Relaxed structures: Pt5Au3

In Pt5Au3, every Au atom was replaced by Cu, Zn, Rh or Ag. Each began in the structure of Pt5Au3, and the atoms and the lattice relaxed within its symmetry.

Pt5Au3 (R-3m), relaxed in r2SCAN (VASP):
{"group": "R-3m", "cell": {"a": 5.648, "c": 13.954}, "sites": [["Au", "9d", 0, 0.5, 0.5], ["Pt", "3a", 0, 0, 0], ["Pt", "3b", 0, 0, 0.5], ["Pt", "9e", 0, 0.5, 0]]}

Pt5Au3 (R-3m), relaxed in TM (VASP):
{"group": "R-3m", "cell": {"a": 5.613, "c": 13.85}, "sites": [["Au", "9d", 0, 0.5, 0.5], ["Pt", "3a", 0, 0, 0], ["Pt", "3b", 0, 0, 0.5], ["Pt", "9e", 0, 0.5, 0]]}

Pt5Zn3 (R-3m), relaxed in PBEsol (VASP):
{"group": "R-3m", "cell": {"a": 5.481, "c": 13.282}, "sites": [["Pt", "3a", 0, 0, 0], ["Pt", "3b", 0, 0, 0.5], ["Pt", "9e", 0, 0.5, 0], ["Zn", "9d", 0, 0.5, 0.5]]}

Pt5Rh3 (R-3m), relaxed in PBEsol (VASP):
{"group": "R-3m", "cell": {"a": 5.473, "c": 13.373}, "sites": [["Pt", "3a", 0, 0, 0], ["Pt", "3b", 0, 0, 0.5], ["Pt", "9e", 0, 0.5, 0], ["Rh", "9d", 0, 0.5, 0.5]]}

Pt5Ag3 (R-3m), relaxed in PBEsol (VASP):
{"group": "R-3m", "cell": {"a": 5.552, "c": 13.853}, "sites": [["Ag", "9d", 0, 0.5, 0.5], ["Pt", "3a", 0, 0, 0], ["Pt", "3b", 0, 0, 0.5], ["Pt", "9e", 0, 0.5, 0]]}

Pt5Ag3 (R-3m), relaxed in TM (VASP):
{"group": "R-3m", "cell": {"a": 5.564, "c": 13.882}, "sites": [["Ag", "9d", 0, 0.5, 0.5], ["Pt", "3a", 0, 0, 0], ["Pt", "3b", 0, 0, 0.5], ["Pt", "9e", 0, 0.5, 0]]}

Pt5Zn3 (R-3m), held on the lattice of Pt5Au3, relaxed in r2SCAN (VASP):
{"group": "R-3m", "cell": {"a": 5.649, "c": 13.951}, "sites": [["Pt", "3a", 0, 0, 0], ["Pt", "3b", 0, 0, 0.5], ["Pt", "9e", 0, 0.5, 0], ["Zn", "9d", 0, 0.5, 0.5]]}

Pt5Zn3 (R-3m), held on the lattice of Pt5Au3, relaxed in PBEsol (VASP):
{"group": "R-3m", "cell": {"a": 5.605, "c": 13.827}, "sites": [["Pt", "3a", 0, 0, 0], ["Pt", "3b", 0, 0, 0.5], ["Pt", "9e", 0, 0.5, 0], ["Zn", "9d", 0, 0.5, 0.5]]}
